Crystal record: Y3PdAl3Si2 (P-62m)

The starting structure is a calculated one from the Open Quantum Materials Database.

The geometry is from r2SCAN (our DFT code, 500 eV cutoff) under symmetry constraints. Values from the hybrid HSE06 (our DFT code) and PBEsol (our DFT code) follow a separate relaxation.

Computing times, on virtual CPUs of a shared AMD EPYC server
Method | k-points | One run
r2SCAN (our DFT code) | 5×5×7 | 27 s on 1 CPU
PBEsol (our DFT code) | 5×5×7 | 19 s on 1 CPU
r2SCAN+SOC (our DFT code) | 5×5×7 | 63 s on 1 CPU
MS-PBEl (VASP) | 5×5×7 | not given
HSEsol (our DFT code) | 5×5×7 | 45 s on 4 CPUs
HSE06 (our DFT code) | 5×5×7 | 47 s on 4 CPUs
One run is the wall time to compute the 9-atom cell from scratch, at fixed geometry with those k-points, plus any analysis of its bands, orbitals and charges, which differs between methods.

The resistivity is only the part that phonons cause in a perfect, ordered crystal, by the Boltzmann equation with harmonic phonons and no thermal expansion. In tests, half of 74 compounds measured 1.1 to 2 times r2SCAN's value, or 1.2 to 2.1 times PBEsol's, in part from their defects. A quarter measured more, carbides often several times as much, and a few about a third less than was computed. The mean over directions is the inverse of the mean conductivity, and is near a polycrystal's value. HSE06 tends to make a metal's bands too wide and its moments too large, so a GGA is often nearer to measurement.

data_Y3PdAl3Si2
_symmetry_space_group_name_H-M 'P-62m'
_symmetry_Int_Tables_number 189
_cell_length_a 6.873
_cell_length_b 6.873
_cell_length_c 4.263
_cell_angle_alpha 90
_cell_angle_beta 90
_cell_angle_gamma 120
loop_
_atom_site_label
_atom_site_fract_x
_atom_site_fract_y
_atom_site_fract_z
Al1 0 0.7631 0.5
Si1 0.3333 0.6667 0.5
Y1 0 0.4184 0
Pd1 0 0 0

At 0 K, r2SCAN finds no imaginary vibration in a supercell of 108 atoms.

Formation energy (eV/atom): r2SCAN gives −0.862, HSE06 gives −0.913, PBEsol gives −0.853
Volume per atom (Å³): r2SCAN gives 19.37, HSE06 gives 19.28, PBEsol gives 18.92
Resistivity from phonons at 300 K (mean over directions), in μΩ cm: r2SCAN gives 49.9, PBEsol gives 48.0
Bulk modulus (GPa): HSE06 gives 100, PBEsol gives 102

It has no band gap in r2SCAN, and the states at the Fermi level are mainly Y d and Al p. It has none in HSEsol or HSE06 either.